Trigonal Al7N5As2 from first principles

This crystal was derived from Al7P5As2 (R3m; itself made from AlP by substitution) by replacing P by N.

The geometry is from r2SCAN (VASP, 520 eV cutoff) under symmetry constraints. Values from PBEsol (VASP) and the machine-learned potential MACE-MPA-0 follow a separate relaxation.

Computing times, on virtual CPUs of a shared Intel Xeon server
Method | k-points | One run
r2SCAN (VASP) | 11×11×11 | 4.1 min on 6 CPUs
PBEsol (VASP) | 11×11×11 | 2.7 min on 4 CPUs
mTASK (VASP) | 11×11×11 | 4.9 min on 4 CPUs
HSE06 (VASP) | 6×6×6 | 54 min on 16 CPUs
MACE-MPA-0 | n/a | under 1 s on 1 CPU
One run is the wall time to compute the 14-atom cell from scratch, at fixed geometry with those k-points, plus any analysis of its bands, orbitals and charges, which differs between methods.

An atom moved by 1.6 Å as the cell relaxed, so its bonds may not be those that it was built with. The cell's proportions changed by 25% as it relaxed. A machine-learned potential finds that this structure, once disturbed, distorts and gains at least 19 meV per atom. The density of states is a broadened average over interpolated bands, and can be 20% or more from the value at the Fermi level itself.

The crystal is trigonal (R3m). Its primitive cell in extended XYZ format, in Å:
14
Lattice="-3.1008 0 0 1.5504 -2.6854 0 1.5504 0.8951 22.1082" pbc="T T T"
Al 0 0 1.056
Al 0 0 20.666
Al 1.55 -0.895 16.042
Al 0 -1.79 11.139
Al 0 0 8.612
Al -1.55 -0.895 6.094
Al 0 -1.79 3.575
N -1.55 -0.895 0.441
N 0 0 10.5
N -1.55 -0.895 7.981
N 0 -1.79 5.462
N 0 0 2.942
As 1.55 -0.895 18.977
As 0 -1.79 13.636

At 0 K, MACE-MPA-0 finds it unstable, with imaginary vibration in a supercell of 56 atoms (down to 78i cm⁻¹).

Formation energy (eV/atom): r2SCAN gives −1.046, PBEsol gives −0.952, MACE-MPA-0 gives −0.959
Volume per atom (Å³): r2SCAN gives 13.15, PBEsol gives 13.12, MACE-MPA-0 gives 13.78
Bulk modulus (GPa): MACE-MPA-0 gives 91
Density of states within 0.4 eV of E_F (states/eV per atom): r2SCAN gives 0.17, PBEsol gives 0.18

It has no band gap in r2SCAN.